Relaxed structures: Hf5NbIn2

Films of Hf5NbIn2 with (100) faces were cut to different thicknesses. Each has the bulk's composition, and bare surfaces. Indices refer to the conventional cell of the ordered crystal (I4/mmm). On the tetragonal axes of the simpler crystal in which Nb and Hf aren't told apart, (100) is of the type {110}. The in-plane lattice was held at the bulk's, and all atoms relaxed.

Hf5NbIn2 (I4/mmm), relaxed in PBEsol:
{"group": "I4/mmm", "cell": {"a": 4.327, "c": 17.942}, "sites": [["Hf", "2a", 0, 0, 0], ["Hf", "8g", 0, 0.5, 0.121], ["In", "4e", 0, 0, 0.2499], ["Nb", "2b", 0, 0, 0.5]]}

The (100) surface of Hf5NbIn2 (I4/mmm), 4.3 Å film, relaxed in r2SCAN:
16
Lattice="18.107 0 0 0 4.3701 0 0 0 15.1635" pbc="T T F"
Hf 9.054 2.185 6.168
Hf 6.628 0 6.398
Hf 11.479 0 6.398
In 4.363 2.185 6.41
In 13.744 2.185 6.41
Hf 2.004 0 6.795
Hf 16.103 0 6.795
Nb 0 2.185 7.189
Nb 9.054 0 7.975
Hf 7.049 2.185 8.368
Hf 11.058 2.185 8.368
In 4.691 0 8.754
In 13.416 0 8.754
Hf 2.425 2.185 8.765
Hf 15.682 2.185 8.765
Hf 0 0 8.995

The (100) surface of Hf5NbIn2 (I4/mmm), 4.3 Å film, relaxed in PBEsol:
16
Lattice="17.9426 0 0 0 4.3266 0 0 0 15.1635" pbc="T T F"
Hf 8.971 2.163 6.201
Hf 6.584 0 6.424
Hf 11.359 0 6.424
In 4.332 2.163 6.41
In 13.611 2.163 6.41
Hf 1.986 0 6.777
Hf 15.957 0 6.777
Nb 0 2.163 7.159
Nb 8.971 0 8.005
Hf 6.985 2.163 8.387
Hf 10.957 2.163 8.387
Hf 2.388 2.163 8.74
Hf 15.555 2.163 8.74
In 4.639 0 8.754
In 13.303 0 8.754
Hf 0 0 8.962

The (100) surface of Hf5NbIn2 (I4/mmm), 6.5 Å film, relaxed in r2SCAN:
24
Lattice="18.107 0 0 0 4.3701 0 0 0 17.327" pbc="T T F"
In 4.445 2.185 6.281
In 13.662 2.185 6.281
Hf 2.08 0 6.46
Hf 16.027 0 6.46
Hf 6.752 0 6.722
Hf 11.355 0 6.722
Nb 0 2.185 6.743
Hf 9.054 2.185 6.885
Hf 0 0 8.664
In 4.378 0 8.664
Nb 9.054 0 8.664
In 13.729 0 8.664
Hf 2.257 2.185 8.664
Hf 6.553 2.185 8.664
Hf 11.554 2.185 8.664
Hf 15.85 2.185 8.664
Hf 9.054 2.185 10.442
Hf 6.752 0 10.605
Hf 11.355 0 10.605
Nb 0 2.185 10.584
Hf 2.08 0 10.867
Hf 16.027 0 10.867
In 4.445 2.185 11.046
In 13.662 2.185 11.046

The (100) surface of Hf5NbIn2 (I4/mmm), 6.5 Å film, relaxed in PBEsol:
24
Lattice="17.9426 0 0 0 4.3266 0 0 0 17.327" pbc="T T F"
In 4.406 2.163 6.292
In 13.537 2.163 6.292
Hf 2.042 0 6.474
Hf 15.901 0 6.474
Hf 6.697 0 6.737
Hf 11.246 0 6.737
Nb 0 2.163 6.772
Hf 8.971 2.163 6.903
Hf 0 0 8.664
In 4.334 0 8.664
Nb 8.971 0 8.664
In 13.609 0 8.664
Hf 2.247 2.163 8.664
Hf 6.484 2.163 8.664
Hf 11.459 2.163 8.664
Hf 15.696 2.163 8.664
Hf 8.971 2.163 10.424
Hf 6.697 0 10.59
Hf 11.246 0 10.59
Nb 0 2.163 10.555
Hf 2.042 0 10.853
Hf 15.901 0 10.853
In 4.406 2.163 11.035
In 13.537 2.163 11.035

The (100) surface of Hf5NbIn2 (I4/mmm), 8.7 Å film, relaxed in r2SCAN:
32
Lattice="18.107 0 0 0 4.3701 0 0 0 19.4905" pbc="T T F"
In 4.317 2.185 6.265
In 13.79 2.185 6.265
Hf 6.703 0 6.494
Hf 11.404 0 6.494
Hf 1.919 0 6.646
Hf 16.188 0 6.646
Hf 9.054 2.185 6.64
Nb 0 2.185 7.084
Nb 9.054 0 8.447
In 4.435 0 8.529
In 13.672 0 8.529
Hf 6.611 2.185 8.488
Hf 11.496 2.185 8.488
Hf 2.307 2.185 8.823
Hf 15.8 2.185 8.823
Hf 0 0 9.07
Hf 9.054 2.185 10.42
Hf 6.747 0 10.668
Hf 11.36 0 10.668
Hf 2.442 0 11.002
Hf 15.665 0 11.002
Nb 0 2.185 11.044
In 4.618 2.185 10.961
In 13.489 2.185 10.961
Nb 9.054 0 12.407
Hf 7.135 2.185 12.845
Hf 10.972 2.185 12.845
Hf 0 0 12.851
Hf 2.35 2.185 12.997
Hf 15.757 2.185 12.997
In 4.737 0 13.226
In 13.37 0 13.226

The (100) surface of Hf5NbIn2 (I4/mmm), 8.7 Å film, relaxed in PBEsol:
32
Lattice="17.9426 0 0 0 4.3266 0 0 0 19.4905" pbc="T T F"
In 4.28 2.163 6.287
In 13.663 2.163 6.287
Hf 6.654 0 6.536
Hf 11.289 0 6.536
Hf 1.884 0 6.688
Hf 16.059 0 6.688
Hf 8.971 2.163 6.675
Nb 0 2.163 7.131
In 4.39 0 8.541
Nb 8.971 0 8.455
In 13.553 0 8.541
Hf 6.544 2.163 8.5
Hf 11.399 2.163 8.5
Hf 2.296 2.163 8.835
Hf 15.647 2.163 8.835
Hf 0 0 9.106
Hf 8.971 2.163 10.384
Hf 6.676 0 10.655
Hf 11.267 0 10.655
In 4.581 2.163 10.95
In 13.361 2.163 10.95
Hf 2.427 0 10.99
Hf 15.515 0 10.99
Nb 0 2.163 11.036
Nb 8.971 0 12.359
Hf 0 0 12.815
Hf 7.087 2.163 12.802
Hf 10.855 2.163 12.802
Hf 2.317 2.163 12.954
Hf 15.625 2.163 12.954
In 4.692 0 13.203
In 13.251 0 13.203

The (100) surface of Hf5NbIn2 (I4/mmm), 10.8 Å film, relaxed in r2SCAN:
40
Lattice="18.107 0 0 0 4.3701 0 0 0 21.654" pbc="T T F"
In 4.476 2.185 6.316
In 13.631 2.185 6.316
Hf 2.069 0 6.531
Hf 6.772 0 6.547
Hf 11.335 0 6.547
Hf 16.038 0 6.531
Hf 9.054 2.185 6.608
Nb 0 2.185 6.846
In 4.527 0 8.575
Nb 9.054 0 8.557
In 13.58 0 8.575
Hf 6.83 2.185 8.622
Hf 11.277 2.185 8.622
Hf 2.269 2.185 8.664
Hf 15.838 2.185 8.664
Hf 0 0 8.791
Hf 2.303 0 10.827
Hf 6.898 0 10.827
Hf 11.209 0 10.827
Hf 15.804 0 10.827
Nb 0 2.185 10.827
In 4.58 2.185 10.827
Hf 9.054 2.185 10.827
In 13.527 2.185 10.827
Hf 0 0 12.863
Hf 2.269 2.185 12.99
Hf 6.83 2.185 13.032
Hf 11.277 2.185 13.032
Hf 15.838 2.185 12.99
In 4.527 0 13.079
Nb 9.054 0 13.097
In 13.58 0 13.079
Nb 0 2.185 14.808
Hf 9.054 2.185 15.046
Hf 2.069 0 15.123
Hf 6.772 0 15.107
Hf 11.335 0 15.107
Hf 16.038 0 15.123
In 4.476 2.185 15.338
In 13.631 2.185 15.338

The (100) surface of Hf5NbIn2 (I4/mmm), 10.8 Å film, relaxed in PBEsol:
40
Lattice="17.9426 0 0 0 4.3266 0 0 0 21.654" pbc="T T F"
In 4.438 2.163 6.354
In 13.505 2.163 6.354
Hf 2.029 0 6.591
Hf 6.731 0 6.576
Hf 11.211 0 6.576
Hf 15.914 0 6.591
Hf 8.971 2.163 6.638
Nb 0 2.163 6.932
In 4.497 0 8.593
Nb 8.971 0 8.566
In 13.446 0 8.593
Hf 6.766 2.163 8.635
Hf 11.177 2.163 8.635
Hf 2.272 2.163 8.692
Hf 15.67 2.163 8.692
Hf 0 0 8.85
Hf 2.314 0 10.827
Hf 6.847 0 10.827
Hf 11.095 0 10.827
Hf 15.629 0 10.827
Nb 0 2.163 10.827
In 4.561 2.163 10.827
Hf 8.971 2.163 10.827
In 13.382 2.163 10.827
Hf 0 0 12.804
Hf 2.272 2.163 12.962
Hf 6.766 2.163 13.019
Hf 11.177 2.163 13.019
Hf 15.67 2.163 12.962
In 4.497 0 13.061
Nb 8.971 0 13.088
In 13.446 0 13.061
Nb 0 2.163 14.722
Hf 8.971 2.163 15.016
Hf 2.029 0 15.063
Hf 6.731 0 15.078
Hf 11.211 0 15.078
Hf 15.914 0 15.063
In 4.438 2.163 15.3
In 13.505 2.163 15.3
